Tetragonal PbTiO2Se from first principles

This crystal was modelled from PbTiO2S (P4mm; itself made from PbTiO3 by substitution) by replacing S by Se.

How was it computed?
The geometry is from PBEsol (GPAW, 800 eV cutoff) under symmetry constraints. Single-point runs followed with the hybrid HSE06 (VASP) and mBJ (VASP). Values from the machine-learned potential SevenNet-l3i5 follow a separate relaxation.

Computing times, on virtual CPUs of a shared server
Method | k-points | One run
PBEsol (GPAW) | 7×7×5 | 60 s on 2 CPUs
mBJ (VASP) | 7×7×5 | not given
HSE06 (VASP) | 4×4×3 | not given
SevenNet-l3i5 | n/a | under 1 s on 1 CPU
One run is the wall time to compute the 5-atom cell from scratch, at fixed geometry with those k-points, plus any analysis of its bands, orbitals and charges, which differs between methods.

Spin-orbit coupling is left out of the properties listed below, though the crystal holds Pb.

What does the calculation predict?
Property | Method and value
Band gap (eV) | PBEsol gives 0.87, HSE06 gives 1.50, mBJ gives 1.16
Formation energy (eV/atom) | PBEsol gives −1.807, SevenNet-l3i5 gives −1.784
Volume per atom (Å³) | PBEsol gives 17.40, SevenNet-l3i5 gives 18.35
Harmonic-mean hole mass (m_e) | PBEsol gives 0.51, mBJ gives 0.57

In PBEsol the gap is indirect; the valence edge is mainly O p, Pb s and Se p; the conduction edge is mainly Ti d.

What is known of its stability?
At 0 K, SevenNet-l3i5 finds it unstable against strain.

Where are the atoms?
{"space_group": "P4mm (No. 99)", "abc_angstrom": [3.82, 3.82, 5.962], "angles": [90, 90, 90], "sites": [["O", "2c", 0, 0.5, 0.4837], ["Se", "1b", 0.5, 0.5, 0.9605], ["Ti", "1b", 0.5, 0.5, 0.5608], ["Pb", "1a", 0, 0, 0.2015]]}

Ti has 4 O at 1.96 and 1 Se at 2.38 Å; Pb has 4 O at 2.55 Å.